Sc6TiAlN8 (Fm-3m)

Sc6TiAlN8 was modelled from ScN (Fm-3m) by replacing 25% of the Sc by Al in an ordered pattern, then replacing 50% of the Al by Ti in an ordered pattern.

How was it computed?
PBEsol: plane-wave DFT (Quantum ESPRESSO), gave the structure
MACE-MPA-0: machine-learned potential, relaxed for itself

Computing times, on virtual CPUs of a shared server
Method | k-points | One run
PBEsol (Quantum ESPRESSO) | 6×6×6 | 2.3 min on 8 CPUs
LAK (VASP) | 6×6×6 | not given
MACE-MPA-0 | n/a | under 1 s on 1 CPU
One run is the wall time to compute the 16-atom cell from scratch, at fixed geometry with those k-points, plus any analysis of its bands, orbitals and charges, which differs between methods.

The density of states is a broadened average over interpolated bands, and can be 20% or more from the value at the Fermi level itself.

What does the calculation predict?
Property | PBEsol | MACE-MPA-0
Formation energy (eV/atom) | −1.940 | −1.803
Volume per atom (Å³) | 10.55 | 10.86
Bulk modulus (GPa) | n/a | 226
Density of states within 0.4 eV of E_F (states/eV per atom) | 0.13 | n/a

It has no band gap in PBEsol, and the states at the Fermi level are mainly Sc d and Ti d.

What is known of its stability?
At 0 K, MACE-MPA-0 finds no imaginary vibration at the zone centre. Its PBEsol energy of mixing from Sc3AlN4 and Sc3TiN4 in the Pm-3m structure is +11 meV/atom.

Where are the atoms?
The crystal is cubic (Fm-3m). Its primitive cell in POSCAR format:
Sc6TiAlN8
1.0
4.387 0 -4.387
-4.387 -4.387 0
0 4.387 -4.387
N Ti Al Sc
8 1 1 6
Direct
0.75 0.25 0.75
0.25 0.75 0.25
0.2501 0.7499 0.7499
0.7499 0.2501 0.2501
0.7499 0.7499 0.7499
0.2501 0.2501 0.2501
0.7499 0.7499 0.2501
0.2501 0.2501 0.7499
0 0 0
0.5 0.5 0.5
0.5 0.5 0
0 0 0.5
0 0.5 0
0.5 0 0.5
0 0.5 0.5
0.5 0 0